Relaxed structures: Ta2O5

Shear strain was applied to Ta2O5 between [001] and [100]. The strain is the decrease of the right angle between them, in hundredths of a radian. Only the atoms relaxed in the strained cells.

Ta2O5 (Cmmm), relaxed in PBEsol+D3(BJ)-ATM (our DFT code):
{"group": "Cmmm", "cell": {"a": 3.829, "b": 12.976, "c": 3.852}, "sites": [["O", "2a", 0, 0, 0], ["O", "4i", 0, 0.3149, 0], ["O", "4j", 0, 0.1497, 0.5], ["Ta", "4i", 0, 0.1461, 0]]}

Ta2O5 (Cmmm), +1.5% shear strain between [001] and [100], relaxed in r2SCAN (our DFT code):
{"group": "C2/m", "cell": {"a": 3.838, "b": 13.033, "c": 3.858, "beta": 90.86}, "sites": [["O", "2b", 0, 0.5, 0], ["O", "4g", 0, 0.1851, 0], ["O", "4h", 0, 0.3506, 0.5], ["Ta", "4g", 0, 0.3543, 0]]}

Ta2O5 (Cmmm), +1.5% shear strain between [001] and [100], relaxed in PBEsol (VASP):
{"group": "C2/m", "cell": {"a": 3.846, "b": 13.017, "c": 3.866, "beta": 90.86}, "sites": [["O", "2b", 0, 0.5, 0], ["O", "4g", 0, 0.1852, 0], ["O", "4h", 0, 0.3504, 0.5], ["Ta", "4g", 0, 0.3538, 0]]}

Ta2O5 (Cmmm), +1.5% shear strain between [001] and [100], relaxed in PBEsol+D3(BJ)-ATM (our DFT code):
{"group": "C2/m", "cell": {"a": 3.829, "b": 12.976, "c": 3.853, "beta": 90.86}, "sites": [["O", "2a", 0, 0, 0], ["O", "4g", 0, 0.3149, 0], ["O", "4h", 0, 0.1497, 0.5], ["Ta", "4g", 0, 0.1461, 0]]}

Ta2O5 (Cmmm), +1.5% shear strain between [001] and [100], relaxed in r2SCAN+D3(BJ) (our DFT code):
{"group": "C2/m", "cell": {"a": 3.832, "b": 13.015, "c": 3.854, "beta": 90.86}, "sites": [["O", "2b", 0, 0.5, 0], ["O", "4g", 0, 0.1851, 0], ["O", "4h", 0, 0.3505, 0.5], ["Ta", "4g", 0, 0.3543, 0]]}

Ta2O5 (Cmmm), +3% shear strain between [001] and [100], relaxed in r2SCAN (our DFT code):
{"group": "C2/m", "cell": {"a": 3.839, "b": 13.033, "c": 3.858, "beta": 91.72}, "sites": [["O", "2a", 0, 0, 0], ["O", "4g", 0, 0.3148, 0], ["O", "4h", 0, 0.1493, 0.5], ["Ta", "4g", 0, 0.1457, 0]]}

Ta2O5 (Cmmm), +3% shear strain between [001] and [100], relaxed in PBEsol (VASP):
{"group": "C2/m", "cell": {"a": 3.846, "b": 13.017, "c": 3.866, "beta": 91.72}, "sites": [["O", "2a", 0, 0, 0], ["O", "4g", 0, 0.3148, 0], ["O", "4h", 0, 0.1495, 0.5], ["Ta", "4g", 0, 0.1462, 0]]}

Ta2O5 (Cmmm), +3% shear strain between [001] and [100], relaxed in PBEsol+D3(BJ)-ATM (our DFT code):
{"group": "C2/m", "cell": {"a": 3.829, "b": 12.976, "c": 3.853, "beta": 91.72}, "sites": [["O", "2a", 0, 0, 0], ["O", "4g", 0, 0.3149, 0], ["O", "4h", 0, 0.1496, 0.5], ["Ta", "4g", 0, 0.1461, 0]]}

Ta2O5 (Cmmm), +3% shear strain between [001] and [100], relaxed in r2SCAN+D3(BJ) (our DFT code):
{"group": "C2/m", "cell": {"a": 3.832, "b": 13.015, "c": 3.854, "beta": 91.72}, "sites": [["O", "2b", 0, 0.5, 0], ["O", "4g", 0, 0.1851, 0], ["O", "4h", 0, 0.3506, 0.5], ["Ta", "4g", 0, 0.3543, 0]]}

Ta2O5 (Cmmm), +4.5% shear strain between [001] and [100], relaxed in r2SCAN (our DFT code):
{"group": "C2/m", "cell": {"a": 3.839, "b": 13.033, "c": 3.859, "beta": 92.58}, "sites": [["O", "2a", 0, 0, 0], ["O", "4g", 0, 0.3148, 0], ["O", "4h", 0, 0.1492, 0.5], ["Ta", "4g", 0, 0.1457, 0]]}

Ta2O5 (Cmmm), +4.5% shear strain between [001] and [100], relaxed in PBEsol (VASP):
{"group": "C2/m", "cell": {"a": 3.846, "b": 13.017, "c": 3.866, "beta": 92.58}, "sites": [["O", "2a", 0, 0, 0], ["O", "4g", 0, 0.3147, 0], ["O", "4h", 0, 0.1493, 0.5], ["Ta", "4g", 0, 0.1462, 0]]}

Ta2O5 (Cmmm), +4.5% shear strain between [001] and [100], relaxed in PBEsol+D3(BJ)-ATM (our DFT code):
{"group": "C2/m", "cell": {"a": 3.83, "b": 12.976, "c": 3.853, "beta": 92.58}, "sites": [["O", "2a", 0, 0, 0], ["O", "4g", 0, 0.3148, 0], ["O", "4h", 0, 0.1494, 0.5], ["Ta", "4g", 0, 0.1461, 0]]}

Ta2O5 (Cmmm), +4.5% shear strain between [001] and [100], relaxed in r2SCAN+D3(BJ) (our DFT code):
{"group": "C2/m", "cell": {"a": 3.833, "b": 13.015, "c": 3.855, "beta": 92.58}, "sites": [["O", "2b", 0, 0.5, 0], ["O", "4g", 0, 0.1852, 0], ["O", "4h", 0, 0.3508, 0.5], ["Ta", "4g", 0, 0.3543, 0]]}
